Relaxed structures: GdCu2In

Films of GdCu2In with (110) faces were cut to different thicknesses. Each has the bulk's composition, and bare surfaces. The in-plane lattice was held at the bulk's, and all atoms relaxed.

GdCu2In (Fm-3m), spin-polarized, relaxed in PBEsol:
{"group": "Fm-3m", "cell": {"a": 6.572}, "sites": [["Cu", "8c", 0.25, 0.25, 0.25], ["Gd", "4a", 0, 0, 0], ["In", "4b", 0, 0, 0.5]]}

The (110) surface of GdCu2In (Fm-3m), 4.6 Å film, spin-polarized, relaxed in PBEsol:
8
Lattice="4.6468 0 0 0 6.5716 0 0 0 15.3236" pbc="T T F"
Gd 2.323 3.286 6.244
Cu 0 1.327 6.624
Cu 0 5.244 6.624
In 2.323 0 6.788
In 0 3.286 8.535
Cu 2.323 1.958 8.7
Cu 2.323 4.613 8.7
Gd 0 0 9.08

The (110) surface of GdCu2In (Fm-3m), 7.0 Å film, spin-polarized, relaxed in PBEsol:
12
Lattice="4.6468 0 0 0 6.5716 0 0 0 17.6473" pbc="T T F"
Gd 2.323 3.286 6.392
Cu 0 1.449 6.51
Cu 0 5.122 6.51
In 2.323 0 6.613
Gd 0 0 8.824
Cu 2.323 1.838 8.824
In 0 3.286 8.824
Cu 2.323 4.734 8.824
In 2.323 0 11.034
Cu 0 1.449 11.138
Cu 0 5.122 11.138
Gd 2.323 3.286 11.255

The (110) surface of GdCu2In (Fm-3m), 9.3 Å film, spin-polarized, relaxed in PBEsol:
16
Lattice="4.6468 0 0 0 6.5716 0 0 0 19.9709" pbc="T T F"
Gd 2.323 3.286 6.213
In 2.323 0 6.45
Cu 0 1.439 6.641
Cu 0 5.132 6.641
Cu 2.323 1.745 8.543
Cu 2.323 4.827 8.543
In 0 3.286 8.736
Gd 0 0 9.02
Gd 2.323 3.286 10.951
In 2.323 0 11.235
Cu 0 1.541 11.428
Cu 0 5.031 11.428
Cu 2.323 1.847 13.33
Cu 2.323 4.725 13.33
In 0 3.286 13.52
Gd 0 0 13.758
